BeZnS2 (Cm)

This crystal was built from BeZnSe2 (Cm) by replacing Se by S.

Method
We optimised the atoms and lattice with plane-wave r2SCAN in our DFT code, keeping the symmetry. We then ran the hybrid HSE06 (VASP) on the result. For comparison we relaxed it with PBEsol (our DFT code) and the machine-learned potential PET-MAD-S 1.6+D3(BJ).

Computing times, on virtual CPUs of a shared AMD EPYC server
Method | k-points | One run
r2SCAN (our DFT code) | 7×7×4 | 54 s on 1 CPU
PBEsol (our DFT code) | 7×7×4 | 34 s on 1 CPU
r2SCAN+D3(BJ)-ATM (our DFT code) | 7×7×4 | 24 s on 1 CPU
HSE06 (VASP) | 4×4×2 | not given
DD-RSH-CAM (VASP) | 4×4×2 | not given
HSE06+BSE (VASP) | 7×7×4 | not given
PET-MAD-S 1.6+D3(BJ) | n/a | under 1 s on 1 CPU
One run is the wall time to compute the 8-atom cell from scratch, at fixed geometry with those k-points, plus any analysis of its bands, orbitals and charges, which differs between methods. One run of DD-RSH-CAM (VASP) leaves out the run for its permittivity. The time of a method with +BSE in its name includes its semilocal bands and screening, but not the run whose gap it borrows.

The formation energy's elemental references include the S8 molecule.

Structure
The crystal is monoclinic (Cm). Its primitive cell in POSCAR format:
BeZnS2
1.0
5.9915 -1.8057 -0.0003
5.9915 1.8057 -0.0003
-1.0482 0 6.2289
Be Zn S
2 2 4
Direct
0.5073 0.5073 0.5147
0.2513 0.2513 0.7515
0.0001 0.0001 0.9998
0.7566 0.7566 0.2653
0.8038 0.8038 0.9235
0.5608 0.5608 0.2149
0.3283 0.3283 0.4726
0.0716 0.0716 0.6789

Be has 4 S at 2.10 to 2.16 Å; Zn has 4 S at 2.30 to 2.33 Å.

Properties
Property | r2SCAN | HSE06 | PBEsol | PET-MAD-S 1.6+D3(BJ)
Band gap (eV) | 3.49 | 4.10 | 2.90 | n/a
Formation energy (eV/atom) | −1.097 | n/a | −0.951 | −1.168
Volume per atom (Å³) | 16.85 | n/a | 16.53 | 16.59
Mean static permittivity | 8.0 | n/a | 8.3 | n/a
Bulk modulus (GPa) | n/a | n/a | 87 | 86
Harmonic-mean electron mass (m_e) | 0.405 | n/a | 0.402 | n/a
Harmonic-mean hole mass (m_e) | 0.50 | n/a | 0.47 | n/a

In r2SCAN the gap is indirect; the valence edge is mainly S p; the conduction edge is mainly Zn p and Be p. Excitons were added by the Bethe-Salpeter equation (HSE06+BSE, in VASP), on r2SCAN bands moved rigidly to the gap of HSE06. The equation's k-mesh and limited bands can put its refractive index 5% off, or 10% near the absorption edge. HSE06's gap is often 1 to 3 eV too narrow in a wide-gap crystal, and about 1 eV in a thin film, which puts the excitons too low by as much, and an index up to 15% too high. In HSE06+BSE, the mean refractive index at 589 nm is 2.51.

Stability
At 0 K, r2SCAN finds no imaginary vibration at the zone centre.